Relaxed structures: LiCdPO4

Biaxial strain was applied to LiCdPO4 in the (110) plane. Positive strain is tensile. The atoms and the rest of the lattice relaxed, so that the only stress is the imposed one.

LiCdPO4 (I-4), -1.6% biaxial strain in the (110) plane, relaxed in PBE (VASP):
{"group": "C2", "cell": {"a": 7.005, "b": 7.485, "c": 5.037, "beta": 134.05}, "sites": [["Cd", "2a", 0, 0.996, 0], ["Li", "2a", 0, 0.499, 0], ["O", "4c", 0.1632, 0.3677, 0.4611], ["O", "4c", 0.1979, 0.1345, 0.8552], ["P", "2b", 0, 0.2505, 0.5]]}

LiCdPO4 (I-4), -0.8% biaxial strain in the (110) plane, relaxed in PBE (VASP):
{"group": "C2", "cell": {"a": 7.062, "b": 7.546, "c": 5.035, "beta": 134.53}, "sites": [["Cd", "2a", 0, 0.998, 0], ["Li", "2a", 0, 0.4996, 0], ["O", "4c", 0.162, 0.3666, 0.4614], ["O", "4c", 0.1984, 0.1344, 0.8575], ["P", "2b", 0, 0.2502, 0.5]]}

LiCdPO4 (I-4), +0.8% biaxial strain in the (110) plane, relaxed in PBE (VASP):
{"group": "C2", "cell": {"a": 7.06, "b": 7.667, "c": 5.034, "beta": 134.53}, "sites": [["Cd", "2a", 0, 0.9982, 0], ["Li", "2a", 0, 0.4997, 0], ["O", "4c", 0.1597, 0.6354, 0.857], ["O", "4c", 0.1994, 0.8656, 0.5367], ["P", "2b", 0, 0.7502, 0.5]]}

LiCdPO4 (I-4), +1.6% biaxial strain in the (110) plane, relaxed in PBE (VASP):
{"group": "C2", "cell": {"a": 7.003, "b": 7.728, "c": 5.033, "beta": 134.07}, "sites": [["Cd", "2a", 0, 0.9966, 0], ["Li", "2a", 0, 0.4995, 0], ["O", "4c", 0.1587, 0.6363, 0.8544], ["O", "4c", 0.1998, 0.8655, 0.5352], ["P", "2b", 0, 0.7504, 0.5]]}

LiCdPO4 (I-4), +1.6% biaxial strain in the (110) plane, other dimensions held, relaxed in PBE (VASP):
{"group": "C2", "cell": {"a": 7.119, "b": 7.728, "c": 5.075, "beta": 134.55}, "sites": [["Cd", "2a", 0, 0.9983, 0], ["Li", "2a", 0, 0.4998, 0], ["O", "4c", 0.1602, 0.6355, 0.8543], ["O", "4c", 0.1961, 0.8653, 0.533], ["P", "2b", 0, 0.7502, 0.5]]}
